Computed properties of Hf6BiSb (P-6m2)

This crystal was built from Ti6BiSb (P-6m2; itself made from Ti3Bi by substitution) by replacing Ti by Hf.

VASP relaxed the cell in PBE, with PBE PAW potentials (Sb, Hf_pv, Bi_d), a 450 eV cutoff, Gaussian smearing of 0.1 eV. A copy was also relaxed with the machine-learned potential SevenNet-l3i5.

Computing times, on virtual CPUs of a shared server
Method | k-points | One run
PBE (VASP) | 7×7×8 | 3.2 min on 1 CPU
rSCAN (VASP) | 7×7×8 | 3.2 min on 4 CPUs
SevenNet-l3i5 | n/a | under 1 s on 1 CPU
One run is the wall time to compute the 8-atom cell from scratch, at fixed geometry with those k-points, plus any analysis of its bands, orbitals and charges, which differs between methods.

A machine-learned potential finds that this structure, once disturbed, distorts and gains at least 12 meV per atom. The density of states is a broadened average over interpolated bands, and can be 20% or more from the value at the Fermi level itself.

The crystal is hexagonal (P-6m2). Its primitive cell in POSCAR format:
Hf6BiSb
1.0
6.273 0 0
-3.1365 5.4325 0
0 0 5.1892
Hf Sb Bi
6 1 1
Direct
0.3288 0.1644 0.5
0.8356 0.1644 0.5
0.8356 0.6712 0.5
0.6753 0.8377 0
0.1623 0.8377 0
0.1623 0.3247 0
0.6667 0.3333 0
0.3333 0.6667 0.5

At 0 K, SevenNet-l3i5 finds a vibration that is very soft or unstable.

Property | Method and value
Formation energy (eV/atom) | PBE gives −0.104, SevenNet-l3i5 gives −0.134
Volume per atom (Å³) | PBE gives 22.10, SevenNet-l3i5 gives 22.23
Bulk modulus (GPa) | SevenNet-l3i5 gives 112
Density of states at E_F (states/eV per atom) | PBE gives 1.22

It has no band gap in PBE, and the states at the Fermi level are mainly Hf d.